Relaxed structures: Ta2V3Ni

In Ta2V3Ni, every V atom was replaced by Ti, Mo or W. Each began in the structure of Ta2V3Ni, and the atoms and the lattice relaxed within its symmetry.

Ta2Ti3Ni (R-3m), relaxed in PBEsol:
{"group": "R-3m", "cell": {"a": 5.25, "c": 11.851}, "sites": [["Ni", "3a", 0, 0, 0], ["Ta", "6c", 0, 0, 0.3756], ["Ti", "9d", 0, 0.5, 0.5]]}

Ta2Mo3Ni (R-3m), relaxed in PBEsol:
{"group": "R-3m", "cell": {"a": 5.033, "c": 12.751}, "sites": [["Mo", "9d", 0, 0.5, 0.5], ["Ni", "3a", 0, 0, 0], ["Ta", "6c", 0, 0, 0.3746]]}

Ta2W3Ni (R-3m), relaxed in PBEsol:
{"group": "R-3m", "cell": {"a": 5.107, "c": 12.639}, "sites": [["Ni", "3a", 0, 0, 0], ["Ta", "6c", 0, 0, 0.3744], ["W", "9d", 0, 0.5, 0.5]]}

Ta2Mo3Ni (R-3m), held on the lattice of Ta2V3Ni, relaxed in r2SCAN:
{"group": "R-3m", "cell": {"a": 4.903, "c": 12.407}, "sites": [["Mo", "9d", 0, 0.5, 0.5], ["Ni", "3a", 0, 0, 0], ["Ta", "6c", 0, 0, 0.3741]]}

Ta2Mo3Ni (R-3m), held on the lattice of Ta2V3Ni, relaxed in PBEsol:
{"group": "R-3m", "cell": {"a": 4.865, "c": 12.37}, "sites": [["Mo", "9d", 0, 0.5, 0.5], ["Ni", "3a", 0, 0, 0], ["Ta", "6c", 0, 0, 0.3741]]}
